Monoclinic Hf3CoPt2GeSi2 from first principles

Hf3CoPt2GeSi2 was built from Ti3Co3GeSi2 (P-6; itself made from TiCoSi by substitution) by replacing Ti by Hf, then replacing 66.7% of the Co by Pt in an ordered pattern.

Structure relaxed by LDA in the program VASP. Relaxed separately: the machine-learned potential PET-OMat-S.

Computing times, on virtual CPUs of a shared server
Method | k-points | One run
LDA (VASP) | 6×6×9 | 2.1 min on 4 CPUs
PET-OMat-S | n/a | under 1 s on 1 CPU
One run is the wall time to compute the 9-atom cell from scratch, at fixed geometry with those k-points, plus any analysis of its bands, orbitals and charges, which differs between methods.

The density of states is a broadened average over interpolated bands, and can be 20% or more from the value at the Fermi level itself. The properties listed below are for a state with no moment on Co.

The crystal is monoclinic (Pm). Its primitive cell in fractional coordinates:
a, b, c = 6.468, 6.457, 3.83 Å; α, β, γ = 90°, 90°, 121.63°
Si 0.3169 0.6615 0
Si 0.6946 0.3621 0.5
Hf 0.2435 0.9054 0.5
Hf 0.0822 0.3304 0.5
Hf 0.6565 0.7486 0.5
Pt 0.4268 0.3474 0
Pt 0.6607 0.0847 0
Co 0.9227 0.5773 0
Ge 0.9961 0.9825 0

At 0 K, PET-OMat-S finds no imaginary vibration in a supercell of 72 atoms. Its LDA energy of mixing from Hf3Co3GeSi2 and Hf3Pt3GeSi2 in the P-6 structure is −10 meV/atom.

Property | Method and value
Formation energy (eV/atom) | LDA gives −1.000, PET-OMat-S gives −0.911
Volume per atom (Å³) | LDA gives 15.13, PET-OMat-S gives 15.92
Bulk modulus (GPa) | PET-OMat-S gives 177
Density of states within 0.4 eV of E_F (states/eV per atom) | LDA gives 0.54

It has no band gap in LDA, and the states at the Fermi level are mainly Hf d, Co d and Pt d.